Relaxed structures: LiInSn

In LiInSn, every Sn atom was replaced by Si or Ge. Each began in the structure of LiInSn, and the atoms and the lattice relaxed within its symmetry.

LiInSn (F-43m), relaxed in optB88-vdW (CP2K):
{"group": "F-43m", "cell": {"a": 6.858}, "sites": [["In", "4a", 0, 0, 0], ["Li", "4b", 0, 0, 0.5], ["Sn", "4d", 0.25, 0.25, 0.75]]}

LiInSi (F-43m), relaxed in optB88-vdW (CP2K):
{"group": "F-43m", "cell": {"a": 6.303}, "sites": [["In", "4a", 0, 0, 0], ["Li", "4b", 0, 0, 0.5], ["Si", "4d", 0.25, 0.25, 0.75]]}

LiInGe (F-43m), relaxed in optB88-vdW (CP2K):
{"group": "F-43m", "cell": {"a": 6.444}, "sites": [["Ge", "4d", 0.25, 0.25, 0.75], ["In", "4a", 0, 0, 0], ["Li", "4b", 0, 0, 0.5]]}

LiInGe (F-43m), held on the lattice of LiInSn, relaxed in optB88-vdW (CP2K):
{"group": "F-43m", "cell": {"a": 6.858}, "sites": [["Ge", "4d", 0.25, 0.25, 0.75], ["In", "4a", 0, 0, 0], ["Li", "4b", 0, 0, 0.5]]}
